Orthorhombic BaNi2Ga5 from first principles

The starting structure is a calculated one from the Alexandria database (agm002296462).

How was it computed?
r2SCAN: meta-GGA DFT (our DFT code), gave the structure
PBEsol: plane-wave DFT (our DFT code), relaxed for itself
SevenNet-0: machine-learned potential, relaxed for itself
optPBE-vdW: plane-wave DFT (VASP), relaxed for itself

Computing times, on virtual CPUs of a shared AMD EPYC server
Method | k-points | One run
r2SCAN (our DFT code) | 11×11×11 | 97 s on 2 CPUs
PBEsol (our DFT code) | 11×11×11 | 2.1 min on 1 CPU
optPBE-vdW (VASP) | 11×11×11 | not given
r2SCAN (our DFT code, second run) | 11×11×11 | 88 s on 2 CPUs
HSE06 (our DFT code) | 9×9×9 | 56 s on 16 CPUs
SevenNet-0 | n/a | under 1 s on 1 CPU
One run is the wall time to compute the 8-atom cell from scratch, at fixed geometry with those k-points, plus any analysis of its bands, orbitals and charges, which differs between methods.

The properties listed below are for a state with no moment on Ni. optPBE-vdW is a nonlocal van der Waals functional whose exchange was fitted to molecular dimers. The density of states is a broadened average over interpolated bands, and can be 20% or more from the value at the Fermi level itself.

Where are the atoms?
Orthorhombic, Immm (No. 71), with a = 4.073 Å, b = 6.980 Å, c = 10.220 Å
Ni 4j (0, 1/2, 0.2232)
Ga 2d (0, 1/2, 0), 8l (0, 0.190, 0.3312)
Ba 2a (0, 0, 0)

What is known of its stability?
At 0 K, PBEsol finds no imaginary vibration at the zone centre, though SevenNet-0 finds it unstable, with imaginary vibration in a supercell of 64 atoms (down to 28i cm⁻¹).

What does the calculation predict?
Property | r2SCAN | PBEsol | SevenNet-0 | optPBE-vdW
Formation energy (eV/atom) | −0.453 | −0.469 | −0.426 | −0.435
Volume per atom (Å³) | 18.16 | 17.66 | 18.68 | 18.92
Bulk modulus (GPa) | 70 | 74 | 60 | n/a
Density of states at E_F (states/eV per atom) | 0.31 | 0.32 | n/a | 0.36
Shear modulus (GPa) | 49 | 49 | 20 | n/a
Debye temperature from elasticity (K) | 333 | 331 | 217 | n/a
Highest phonon at Γ (cm⁻¹) | n/a | 308 | 275 | n/a

It has no band gap in r2SCAN, and the states at the Fermi level are mainly Ga p and Ni d. It has none in HSE06 either.